Relaxed structures: In3Bi3Te5Se

In In3Bi3Te5Se, every In atom was replaced by Cu, Au, Hg or Tl. Each began in the structure of In3Bi3Te5Se, and the atoms and the lattice relaxed within its symmetry.

In3Bi3Te5Se (Cm), relaxed in r2SCAN:
{"group": "Cm", "cell": {"a": 7.644, "b": 13.236, "c": 8.607, "beta": 107.3}, "sites": [["Bi", "2a", 0.3233, 0, 0.9947], ["Bi", "4b", 0.3358, 0.3374, 0.995], ["In", "2a", 0.1536, 0, 0.4724], ["In", "4b", 0.1613, 0.3355, 0.4765], ["Se", "2a", 0.4357, 0.5, 0.8103], ["Te", "2a", 0.24, 0.5, 0.2312], ["Te", "4b", 0.2473, 0.1683, 0.2363], ["Te", "4b", 0.4271, 0.1665, 0.7813]]}

In3Bi3Te5Se (Cm), relaxed in HSE06:
{"group": "Cm", "cell": {"a": 7.63, "b": 13.208, "c": 8.57, "beta": 107.37}, "sites": [["Bi", "2a", 0.3227, 0, 0.9949], ["Bi", "4b", 0.3362, 0.3375, 0.9952], ["In", "2a", 0.1545, 0, 0.4766], ["In", "4b", 0.1636, 0.336, 0.4821], ["Se", "2a", 0.4347, 0.5, 0.8088], ["Te", "2a", 0.2379, 0.5, 0.2263], ["Te", "4b", 0.2462, 0.1684, 0.2322], ["Te", "4b", 0.4269, 0.1665, 0.7807]]}

In3Bi3Te5Se (Cm), relaxed in HISS:
{"group": "Cm", "cell": {"a": 7.601, "b": 13.161, "c": 8.608, "beta": 107.21}, "sites": [["Bi", "2a", 0.3434, 0, 0.005], ["Bi", "4b", 0.3308, 0.3374, 0.005], ["In", "2a", 0.0139, 0.5, 0.5282], ["In", "4b", 0.0053, 0.1642, 0.5241], ["Se", "2a", 0.2302, 0.5, 0.186], ["Te", "2a", 0.428, 0.5, 0.7727], ["Te", "4b", 0.2383, 0.1664, 0.215], ["Te", "4b", 0.4201, 0.1682, 0.7664]]}

Cu3Bi3Te5Se (Cm), unstable to distortion according to a learned potential, relaxed in PBEsol (doubtful: two programs disagree under PBEsol):
{"group": "Cm", "cell": {"a": 7.386, "b": 12.496, "c": 6.882, "beta": 91.56}, "sites": [["Bi", "2a", 0.3051, 0, 0.0341], ["Bi", "4b", 0.3025, 0.3338, 0.9754], ["Cu", "2a", 0.2573, 0, 0.6396], ["Cu", "4b", 0.2847, 0.3436, 0.5205], ["Se", "2a", 0.4425, 0.5, 0.6851], ["Te", "2a", 0.1548, 0.5, 0.2769], ["Te", "4b", 0.1282, 0.1745, 0.2604], ["Te", "4b", 0.4527, 0.1704, 0.6694]]}

Cu3Bi3Te5Se (Cm), unstable to distortion according to a learned potential, relaxed in HSE06 (doubtful: the cells may differ in a second way, such as a distortion that only some of them made, so their differences needn't come from the stated change):
{"group": "Cm", "cell": {"a": 7.53, "b": 12.573, "c": 7.279, "beta": 94.28}, "sites": [["Bi", "2a", 0.3425, 0, 0.9566], ["Bi", "4b", 0.3492, 0.3338, 0.0375], ["Cu", "2a", 0.4146, 0, 0.3357], ["Cu", "4b", 0.4134, 0.3523, 0.4605], ["Se", "2a", 0.2259, 0.5, 0.2923], ["Te", "2a", 0.4958, 0.5, 0.7301], ["Te", "4b", 0.0204, 0.3254, 0.7746], ["Te", "4b", 0.2298, 0.1752, 0.3266]]}

Au3Bi3Te5Se (Cm), unstable to distortion according to a learned potential, relaxed in PBEsol (doubtful: the cells may differ in a second way, such as a distortion that only some of them made, so their differences needn't come from the stated change):
{"group": "Cm", "cell": {"a": 8.094, "b": 12.721, "c": 7.563, "beta": 114.68}, "sites": [["Au", "2a", 0.4207, 0, 0.5876], ["Au", "4b", 0.2091, 0.336, 0.4528], ["Bi", "2a", 0.2344, 0.5, 0.9808], ["Bi", "4b", 0.1718, 0.1684, 0.0003], ["Se", "2a", 0.4396, 0.5, 0.7673], ["Te", "2a", 0.4927, 0, 0.2694], ["Te", "4b", 0.3698, 0.1888, 0.7243], ["Te", "4b", 0.4513, 0.3348, 0.2635]]}

Au3Bi3Te5Se (Cm), unstable to distortion according to a learned potential, relaxed in HSE06 (doubtful: the cells may differ in a second way, such as a distortion that only some of them made, so their differences needn't come from the stated change):
{"group": "Cm", "cell": {"a": 8.188, "b": 12.887, "c": 7.725, "beta": 114.48}, "sites": [["Au", "2a", 0.4199, 0.5, 0.4057], ["Au", "4b", 0.1226, 0.3369, 0.5481], ["Bi", "2a", 0.0874, 0.5, 0.0168], ["Bi", "4b", 0.1638, 0.1726, 0.006], ["Se", "2a", 0.3817, 0, 0.2178], ["Te", "2a", 0.3401, 0.5, 0.7136], ["Te", "4b", 0.3862, 0.1634, 0.7489], ["Te", "4b", 0.4671, 0.3081, 0.2765]]}

Au3Bi3Te5Se (Cm), unstable to distortion according to a learned potential, relaxed in HISS (doubtful: the cells may differ in a second way, such as a distortion that only some of them made, so their differences needn't come from the stated change):
{"group": "Cm", "cell": {"a": 8.212, "b": 12.874, "c": 7.678, "beta": 115.11}, "sites": [["Au", "2a", 0.3953, 0, 0.5987], ["Au", "4b", 0.2155, 0.3386, 0.4448], ["Bi", "2a", 0.252, 0.5, 0.9727], ["Bi", "4b", 0.1797, 0.1726, 0.9962], ["Se", "2a", 0.4603, 0.5, 0.7805], ["Te", "2a", 0.4829, 0, 0.2976], ["Te", "4b", 0.3622, 0.1942, 0.7263], ["Te", "4b", 0.4431, 0.3402, 0.2515]]}

Hg3Bi3Te5Se (Cm), unstable to distortion according to a learned potential, relaxed in PBEsol (doubtful: the cells may differ in a second way, such as a distortion that only some of them made, so their differences needn't come from the stated change):
{"group": "Cm", "cell": {"a": 7.562, "b": 13.001, "c": 7.607, "beta": 108.2}, "sites": [["Bi", "2a", 0.2153, 0.5, 0.9946], ["Bi", "4b", 0.2009, 0.1625, 0.9932], ["Hg", "2a", 0.1984, 0, 0.5008], ["Hg", "4b", 0.2152, 0.3398, 0.5067], ["Se", "2a", 0.4654, 0.5, 0.7581], ["Te", "2a", 0.4628, 0, 0.2515], ["Te", "4b", 0.4517, 0.3311, 0.2535], ["Te", "4b", 0.4569, 0.1667, 0.7376]]}

Hg3Bi3Te5Se (Cm), unstable to distortion according to a learned potential, relaxed in HSE06 (doubtful: the cells may differ in a second way, such as a distortion that only some of them made, so their differences needn't come from the stated change):
{"group": "Cm", "cell": {"a": 7.584, "b": 13.329, "c": 7.733, "beta": 102.84}, "sites": [["Bi", "2a", 0.1185, 0.5, 0.0038], ["Bi", "4b", 0.1299, 0.1613, 0.0066], ["Hg", "2a", 0.1305, 0, 0.489], ["Hg", "4b", 0.1278, 0.3336, 0.504], ["Se", "2a", 0.3326, 0, 0.225], ["Te", "2a", 0.4033, 0.5, 0.76], ["Te", "4b", 0.3454, 0.3329, 0.2475], ["Te", "4b", 0.4087, 0.1675, 0.7595]]}

Tl3Bi3Te5Se (Cm), relaxed in PBEsol:
{"group": "Cm", "cell": {"a": 7.587, "b": 13.133, "c": 8.436, "beta": 107.54}, "sites": [["Bi", "2a", 0.346, 0, 0.0055], ["Bi", "4b", 0.3298, 0.3363, 0.0048], ["Se", "2a", 0.2366, 0.5, 0.2057], ["Te", "2a", 0.4322, 0.5, 0.782], ["Te", "4b", 0.2431, 0.166, 0.2295], ["Te", "4b", 0.4217, 0.1689, 0.7727], ["Tl", "2a", 0.0145, 0.5, 0.5062], ["Tl", "4b", 0.4928, 0.3401, 0.4998]]}

Tl3Bi3Te5Se (Cm), relaxed in HSE06:
{"group": "Cm", "cell": {"a": 7.685, "b": 13.304, "c": 8.625, "beta": 107.4}, "sites": [["Bi", "2a", 0.3211, 0, 0.9948], ["Bi", "4b", 0.3368, 0.3374, 0.9956], ["Se", "2a", 0.4341, 0.5, 0.8067], ["Te", "2a", 0.2336, 0.5, 0.2144], ["Te", "4b", 0.2425, 0.1687, 0.2206], ["Te", "4b", 0.4266, 0.1663, 0.7805], ["Tl", "2a", 0.1557, 0, 0.4872], ["Tl", "4b", 0.1696, 0.3376, 0.4952]]}

Tl3Bi3Te5Se (Cm), relaxed in HISS:
{"group": "Cm", "cell": {"a": 7.657, "b": 13.258, "c": 8.59, "beta": 107.41}, "sites": [["Bi", "2a", 0.3211, 0, 0.9949], ["Bi", "4b", 0.3368, 0.3374, 0.9957], ["Se", "2a", 0.4341, 0.5, 0.807], ["Te", "2a", 0.234, 0.5, 0.2143], ["Te", "4b", 0.2426, 0.1685, 0.221], ["Te", "4b", 0.4264, 0.1663, 0.78], ["Tl", "2a", 0.1551, 0, 0.4878], ["Tl", "4b", 0.1699, 0.338, 0.4949]]}

Au3Bi3Te5Se (Cm), held on the lattice of In3Bi3Te5Se, relaxed in r2SCAN:
{"group": "Cm", "cell": {"a": 7.646, "b": 13.24, "c": 8.611, "beta": 107.37}, "sites": [["Au", "2a", 0.1556, 0, 0.5773], ["Au", "4b", 0.3192, 0.334, 0.5117], ["Bi", "2a", 0.247, 0, 0.0092], ["Bi", "4b", 0.2996, 0.3159, 0.9543], ["Se", "2a", 0.4028, 0.5, 0.8091], ["Te", "2a", 0.3264, 0.5, 0.3436], ["Te", "4b", 0.1903, 0.1764, 0.2008], ["Te", "4b", 0.373, 0.1735, 0.7071]]}

Au3Bi3Te5Se (Cm), held on the lattice of In3Bi3Te5Se, relaxed in PBEsol:
{"group": "Cm", "cell": {"a": 7.504, "b": 13.003, "c": 8.326, "beta": 107.66}, "sites": [["Au", "2a", 0.1354, 0, 0.5787], ["Au", "4b", 0.3269, 0.3322, 0.4979], ["Bi", "2a", 0.2633, 0, 0.0162], ["Bi", "4b", 0.2991, 0.3221, 0.9655], ["Se", "2a", 0.4097, 0.5, 0.7979], ["Te", "2a", 0.3043, 0.5, 0.3123], ["Te", "4b", 0.1983, 0.1772, 0.2184], ["Te", "4b", 0.3672, 0.1736, 0.7092]]}

Au3Bi3Te5Se (Cm), held on the lattice of In3Bi3Te5Se, relaxed in HSE06:
{"group": "Cm", "cell": {"a": 7.631, "b": 13.208, "c": 8.579, "beta": 107.41}, "sites": [["Au", "2a", 0.008, 0.5, 0.417], ["Au", "4b", 0.3463, 0.3346, 0.4897], ["Bi", "2a", 0.4217, 0, 0.9925], ["Bi", "4b", 0.3691, 0.3171, 0.0445], ["Se", "2a", 0.2635, 0.5, 0.1928], ["Te", "2a", 0.3333, 0.5, 0.6589], ["Te", "4b", 0.2947, 0.1759, 0.2891], ["Te", "4b", 0.4787, 0.1761, 0.8025]]}

Au3Bi3Te5Se (Cm), held on the lattice of In3Bi3Te5Se, relaxed in HISS:
{"group": "Cm", "cell": {"a": 7.602, "b": 13.16, "c": 8.606, "beta": 107.23}, "sites": [["Au", "2a", 0.1551, 0, 0.582], ["Au", "4b", 0.3205, 0.3348, 0.5103], ["Bi", "2a", 0.2504, 0, 0.0124], ["Bi", "4b", 0.2969, 0.318, 0.9545], ["Se", "2a", 0.4126, 0.5, 0.8104], ["Te", "2a", 0.3301, 0.5, 0.3405], ["Te", "4b", 0.1865, 0.1765, 0.1944], ["Te", "4b", 0.3697, 0.1771, 0.7116]]}
